Relaxed structures: AlP

In AlP, every Al atom was replaced by B, Ga or In. Each began in the structure of AlP, and the atoms and the lattice relaxed within its symmetry.

GaP (F-43m), held on the lattice of AlP, relaxed in PBE (Quantum ESPRESSO):
{"group": "F-43m", "cell": {"a": 5.506}, "sites": [["Ga", "4a", 0, 0, 0], ["P", "4c", 0.25, 0.25, 0.25]]}
